Relaxed structures: HfTi5N6

In HfTi5N6, one N atom in 24 (site 3 of 4) was replaced by C, O or S. All runs used one cell of 48 atoms, in which the atoms and the lattice relaxed.

HfTi5N6 (P4/mmm), relaxed in r2SCAN:
{"group": "P4/mmm", "cell": {"a": 3.039, "c": 12.895}, "sites": [["Hf", "1a", 0, 0, 0], ["N", "1b", 0, 0, 0.5], ["N", "1c", 0.5, 0.5, 0], ["N", "2g", 0, 0, 0.1713], ["N", "2h", 0.5, 0.5, 0.3383], ["Ti", "1d", 0.5, 0.5, 0.5], ["Ti", "2g", 0, 0, 0.3352], ["Ti", "2h", 0.5, 0.5, 0.1787]]}

HfTi5N6 (P4/mmm), relaxed in PBEsol:
{"group": "P4/mmm", "cell": {"a": 3.019, "c": 12.799}, "sites": [["Hf", "1a", 0, 0, 0], ["N", "1b", 0, 0, 0.5], ["N", "1c", 0.5, 0.5, 0], ["N", "2g", 0, 0, 0.1719], ["N", "2h", 0.5, 0.5, 0.3377], ["Ti", "1d", 0.5, 0.5, 0.5], ["Ti", "2g", 0, 0, 0.3355], ["Ti", "2h", 0.5, 0.5, 0.1774]]}

HfTi5N6 (P4/mmm), relaxed in r2SCAN+rVV10:
{"group": "P4/mmm", "cell": {"a": 3.033, "c": 12.865}, "sites": [["Hf", "1a", 0, 0, 0], ["N", "1b", 0, 0, 0.5], ["N", "1c", 0.5, 0.5, 0], ["N", "2g", 0, 0, 0.1713], ["N", "2h", 0.5, 0.5, 0.3381], ["Ti", "1d", 0.5, 0.5, 0.5], ["Ti", "2g", 0, 0, 0.3352], ["Ti", "2h", 0.5, 0.5, 0.1782]]}

C substituting for N (site 3 of 4) in HfTi5N6 (P4/mmm), 1 in 24, relaxed in r2SCAN:
{"group": "I4/mmm", "cell": {"a": 6.082, "c": 25.808}, "sites": [["C", "2a", 0, 0, 0], ["Hf", "4d", 0, 0.5, 0.25], ["Hf", "4e", 0, 0, 0.2501], ["N", "2b", 0, 0, 0.5], ["N", "4c", 0, 0.5, 0], ["N", "4e", 0, 0, 0.1645], ["N", "4e", 0, 0, 0.3359], ["N", "8f", 0.25, 0.25, 0.25], ["N", "8g", 0, 0.5, 0.1643], ["N", "16m", 0.2494, 0.2494, 0.4189], ["Ti", "4e", 0, 0, 0.0817], ["Ti", "4e", 0, 0, 0.418], ["Ti", "8g", 0, 0.5, 0.0826], ["Ti", "8h", 0.247, 0.247, 0], ["Ti", "16m", 0.2495, 0.2495, 0.339]]}

C substituting for N (site 3 of 4) in HfTi5N6 (P4/mmm), 1 in 24, relaxed in PBEsol:
{"group": "I4/mmm", "cell": {"a": 6.043, "c": 25.615}, "sites": [["C", "2a", 0, 0, 0], ["Hf", "4d", 0, 0.5, 0.25], ["Hf", "4e", 0, 0, 0.2502], ["N", "2b", 0, 0, 0.5], ["N", "4c", 0, 0.5, 0], ["N", "4e", 0, 0, 0.1643], ["N", "4e", 0, 0, 0.3361], ["N", "8f", 0.25, 0.25, 0.25], ["N", "8g", 0, 0.5, 0.1641], ["N", "16m", 0.2495, 0.2495, 0.4187], ["Ti", "4e", 0, 0, 0.0818], ["Ti", "4e", 0, 0, 0.418], ["Ti", "8g", 0, 0.5, 0.0824], ["Ti", "8h", 0.2476, 0.2476, 0], ["Ti", "16m", 0.2496, 0.2496, 0.3385]]}

C substituting for N (site 3 of 4) in HfTi5N6 (P4/mmm), 1 in 24, relaxed in r2SCAN+rVV10:
{"group": "I4/mmm", "cell": {"a": 6.07, "c": 25.749}, "sites": [["C", "2a", 0, 0, 0], ["Hf", "4d", 0, 0.5, 0.25], ["Hf", "4e", 0, 0, 0.2502], ["N", "2b", 0, 0, 0.5], ["N", "4c", 0, 0.5, 0], ["N", "4e", 0, 0, 0.1645], ["N", "4e", 0, 0, 0.3359], ["N", "8f", 0.25, 0.25, 0.25], ["N", "8g", 0, 0.5, 0.1643], ["N", "16m", 0.2494, 0.2494, 0.4188], ["Ti", "4e", 0, 0, 0.0818], ["Ti", "4e", 0, 0, 0.418], ["Ti", "8g", 0, 0.5, 0.0826], ["Ti", "8h", 0.2471, 0.2471, 0], ["Ti", "16m", 0.2495, 0.2495, 0.3388]]}

O substituting for N (site 3 of 4) in HfTi5N6 (P4/mmm), 1 in 24, relaxed in r2SCAN:
{"group": "I4/mmm", "cell": {"a": 6.082, "c": 25.799}, "sites": [["Hf", "4d", 0, 0.5, 0.25], ["Hf", "4e", 0, 0, 0.2497], ["N", "2b", 0, 0, 0.5], ["N", "4c", 0, 0.5, 0], ["N", "4e", 0, 0, 0.1645], ["N", "4e", 0, 0, 0.3353], ["N", "8f", 0.25, 0.25, 0.25], ["N", "8g", 0, 0.5, 0.1643], ["N", "16m", 0.2491, 0.2491, 0.0807], ["O", "2a", 0, 0, 0], ["Ti", "4e", 0, 0, 0.0851], ["Ti", "4e", 0, 0, 0.4169], ["Ti", "8g", 0, 0.5, 0.0818], ["Ti", "8h", 0.2381, 0.2381, 0.5], ["Ti", "16m", 0.2493, 0.2493, 0.1607]]}

O substituting for N (site 3 of 4) in HfTi5N6 (P4/mmm), 1 in 24, relaxed in PBEsol:
{"group": "I4/mmm", "cell": {"a": 6.044, "c": 25.605}, "sites": [["Hf", "4d", 0, 0.5, 0.25], ["Hf", "4e", 0, 0, 0.2496], ["N", "2b", 0, 0, 0.5], ["N", "4c", 0, 0.5, 0], ["N", "4e", 0, 0, 0.1641], ["N", "4e", 0, 0, 0.3356], ["N", "8f", 0.25, 0.25, 0.25], ["N", "8g", 0, 0.5, 0.164], ["N", "16m", 0.2491, 0.2491, 0.081], ["O", "2a", 0, 0, 0], ["Ti", "4e", 0, 0, 0.0849], ["Ti", "4e", 0, 0, 0.4172], ["Ti", "8g", 0, 0.5, 0.0818], ["Ti", "8h", 0.2384, 0.2384, 0.5], ["Ti", "16m", 0.2496, 0.2496, 0.1613]]}

O substituting for N (site 3 of 4) in HfTi5N6 (P4/mmm), 1 in 24, relaxed in r2SCAN+rVV10:
{"group": "I4/mmm", "cell": {"a": 6.07, "c": 25.737}, "sites": [["Hf", "4d", 0, 0.5, 0.25], ["Hf", "4e", 0, 0, 0.2497], ["N", "2b", 0, 0, 0.5], ["N", "4c", 0, 0.5, 0], ["N", "4e", 0, 0, 0.1645], ["N", "4e", 0, 0, 0.3353], ["N", "8f", 0.25, 0.25, 0.25], ["N", "8g", 0, 0.5, 0.1643], ["N", "16m", 0.2491, 0.2491, 0.0808], ["O", "2a", 0, 0, 0], ["Ti", "4e", 0, 0, 0.085], ["Ti", "4e", 0, 0, 0.4169], ["Ti", "8g", 0, 0.5, 0.0819], ["Ti", "8h", 0.2383, 0.2383, 0.5], ["Ti", "16m", 0.2494, 0.2494, 0.1609]]}

S substituting for N (site 3 of 4) in HfTi5N6 (P4/mmm), 1 in 24, relaxed in r2SCAN:
{"group": "I4/mmm", "cell": {"a": 6.123, "c": 26.0}, "sites": [["Hf", "4d", 0, 0.5, 0.25], ["Hf", "4e", 0, 0, 0.2504], ["N", "2b", 0, 0, 0.5], ["N", "4c", 0, 0.5, 0], ["N", "4e", 0, 0, 0.1671], ["N", "4e", 0, 0, 0.3354], ["N", "8f", 0.25, 0.25, 0.25], ["N", "8g", 0, 0.5, 0.1647], ["N", "16m", 0.2489, 0.2489, 0.418], ["S", "2a", 0, 0, 0], ["Ti", "4e", 0, 0, 0.0899], ["Ti", "4e", 0, 0, 0.416], ["Ti", "8g", 0, 0.5, 0.0824], ["Ti", "8h", 0.2288, 0.2288, 0.5], ["Ti", "16m", 0.2484, 0.2484, 0.1616]]}

S substituting for N (site 3 of 4) in HfTi5N6 (P4/mmm), 1 in 24, relaxed in PBEsol:
{"group": "I4/mmm", "cell": {"a": 6.083, "c": 25.8}, "sites": [["Hf", "4d", 0, 0.5, 0.25], ["Hf", "4e", 0, 0, 0.2504], ["N", "2b", 0, 0, 0.5], ["N", "4c", 0, 0.5, 0], ["N", "4e", 0, 0, 0.1669], ["N", "4e", 0, 0, 0.3358], ["N", "8f", 0.25, 0.25, 0.25], ["N", "8g", 0, 0.5, 0.1644], ["N", "16m", 0.2494, 0.2494, 0.4179], ["S", "2a", 0, 0, 0], ["Ti", "4e", 0, 0, 0.0897], ["Ti", "4e", 0, 0, 0.4165], ["Ti", "8g", 0, 0.5, 0.0824], ["Ti", "8h", 0.2293, 0.2293, 0.5], ["Ti", "16m", 0.249, 0.249, 0.1622]]}

S substituting for N (site 3 of 4) in HfTi5N6 (P4/mmm), 1 in 24, relaxed in r2SCAN+rVV10:
{"group": "I4/mmm", "cell": {"a": 6.11, "c": 25.939}, "sites": [["Hf", "4d", 0, 0.5, 0.25], ["Hf", "4e", 0, 0, 0.2504], ["N", "2b", 0, 0, 0.5], ["N", "4c", 0, 0.5, 0], ["N", "4e", 0, 0, 0.1671], ["N", "4e", 0, 0, 0.3355], ["N", "8f", 0.25, 0.25, 0.25], ["N", "8g", 0, 0.5, 0.1647], ["N", "16m", 0.249, 0.249, 0.418], ["S", "2a", 0, 0, 0], ["Ti", "4e", 0, 0, 0.0899], ["Ti", "4e", 0, 0, 0.4161], ["Ti", "8g", 0, 0.5, 0.0824], ["Ti", "8h", 0.229, 0.229, 0.5], ["Ti", "16m", 0.2485, 0.2485, 0.1618]]}
